Relaxed structures: BaRhIrSn2

One point defect at a time was put into BaRhIrSn2: Sn-on-Rh antisite; Ir-on-Rh antisite. The perfect cell has 30 atoms. Its lattice was held, and the atoms relaxed.

A neutral Sn-on-Rh antisite in BaRhIrSn2 (P4/nmm), 30-atom cell, relaxed in r2SCAN:
{"group": "C222", "cell": {"a": 6.588, "b": 19.764, "c": 10.752}, "sites": [["Ba", "4k", 0.25, 0.25, 0.2457], ["Ba", "8l", 0.2432, 0.0841, 0.7512], ["Ir", "4k", 0.25, 0.25, 0.6295], ["Ir", "8l", 0.2475, 0.4153, 0.3771], ["Rh", "2b", 0, 0.5, 0], ["Rh", "4g", 0, 0.1685, 0], ["Rh", "4g", 0, 0.333, 0], ["Sn", "2a", 0, 0, 0], ["Sn", "2c", 0, 0.5, 0.5], ["Sn", "2d", 0, 0, 0.5], ["Sn", "4h", 0, 0.1678, 0.5], ["Sn", "4h", 0, 0.3318, 0.5], ["Sn", "4k", 0.25, 0.25, 0.8798], ["Sn", "8l", 0.2336, 0.4128, 0.1311]]}

A neutral Sn-on-Rh antisite in BaRhIrSn2 (P4/nmm), 30-atom cell, relaxed in PBEsol:
{"group": "C222", "cell": {"a": 6.508, "b": 19.525, "c": 10.742}, "sites": [["Ba", "4k", 0.25, 0.25, 0.2462], ["Ba", "8l", 0.2429, 0.0841, 0.7508], ["Ir", "4k", 0.25, 0.25, 0.6305], ["Ir", "8l", 0.2478, 0.4154, 0.3759], ["Rh", "2b", 0, 0.5, 0], ["Rh", "4g", 0, 0.1682, 0], ["Rh", "4g", 0, 0.3327, 0], ["Sn", "2a", 0, 0, 0], ["Sn", "2c", 0, 0.5, 0.5], ["Sn", "2d", 0, 0, 0.5], ["Sn", "4h", 0, 0.1678, 0.5], ["Sn", "4h", 0, 0.3319, 0.5], ["Sn", "4k", 0.25, 0.25, 0.8785], ["Sn", "8l", 0.2331, 0.4126, 0.1318]]}

A neutral Ir-on-Rh antisite in BaRhIrSn2 (P4/nmm), 30-atom cell, relaxed in r2SCAN:
{"group": "C222", "cell": {"a": 6.588, "b": 19.764, "c": 10.752}, "sites": [["Ba", "4k", 0.25, 0.25, 0.2448], ["Ba", "8l", 0.2497, 0.0832, 0.7552], ["Ir", "2a", 0, 0, 0], ["Ir", "4k", 0.25, 0.25, 0.6278], ["Ir", "8l", 0.2498, 0.4166, 0.3727], ["Rh", "2b", 0, 0.5, 0], ["Rh", "4g", 0, 0.1665, 0], ["Rh", "4g", 0, 0.3331, 0], ["Sn", "2c", 0, 0.5, 0.5], ["Sn", "2d", 0, 0, 0.5], ["Sn", "4h", 0, 0.1667, 0.5], ["Sn", "4h", 0, 0.3332, 0.5], ["Sn", "4k", 0.25, 0.25, 0.8788], ["Sn", "8l", 0.2498, 0.4166, 0.1217]]}

A neutral Ir-on-Rh antisite in BaRhIrSn2 (P4/nmm), 30-atom cell, relaxed in PBEsol:
{"group": "C222", "cell": {"a": 6.508, "b": 19.525, "c": 10.742}, "sites": [["Ba", "4k", 0.25, 0.25, 0.2451], ["Ba", "8l", 0.2493, 0.0831, 0.755], ["Ir", "2a", 0, 0, 0], ["Ir", "4k", 0.25, 0.25, 0.6289], ["Ir", "8l", 0.2497, 0.4166, 0.3717], ["Rh", "2b", 0, 0.5, 0], ["Rh", "4g", 0, 0.1664, 0], ["Rh", "4g", 0, 0.3331, 0], ["Sn", "2c", 0, 0.5, 0.5], ["Sn", "2d", 0, 0, 0.5], ["Sn", "4h", 0, 0.1667, 0.5], ["Sn", "4h", 0, 0.3332, 0.5], ["Sn", "4k", 0.25, 0.25, 0.8778], ["Sn", "8l", 0.2493, 0.4165, 0.123]]}
